Relaxed structures: PtSi

Biaxial strain was applied to PtSi in the (001) plane. Positive strain is tensile. The atoms and the rest of the lattice relaxed, so that the only stress is the imposed one.

PtSi (Pnma), -1.2% biaxial strain in the (001) plane, relaxed in PBE:
{"group": "Pnma", "cell": {"a": 5.591, "b": 3.582, "c": 6.067}, "sites": [["Pt", "4c", 0.0038, 0.75, 0.1933], ["Si", "4c", 0.1784, 0.25, 0.4193]]}

PtSi (Pnma), -2.4% biaxial strain in the (001) plane, relaxed in PBE:
{"group": "Pnma", "cell": {"a": 5.523, "b": 3.538, "c": 6.141}, "sites": [["Pt", "4c", 0.0021, 0.75, 0.1928], ["Si", "4c", 0.1781, 0.25, 0.4214]]}

PtSi (Pnma), -3.6% biaxial strain in the (001) plane, relaxed in PBE:
{"group": "Pnma", "cell": {"a": 5.455, "b": 3.495, "c": 6.222}, "sites": [["Pt", "4c", 0.0007, 0.75, 0.1921], ["Si", "4c", 0.1774, 0.25, 0.4237]]}

PtSi (Pnma), -3.6% biaxial strain in the (001) plane, other dimensions held, relaxed in PBE:
{"group": "Pnma", "cell": {"a": 5.455, "b": 3.495, "c": 5.998}, "sites": [["Pt", "4c", 0.0026, 0.25, 0.8095], ["Si", "4c", 0.1745, 0.25, 0.4212]]}
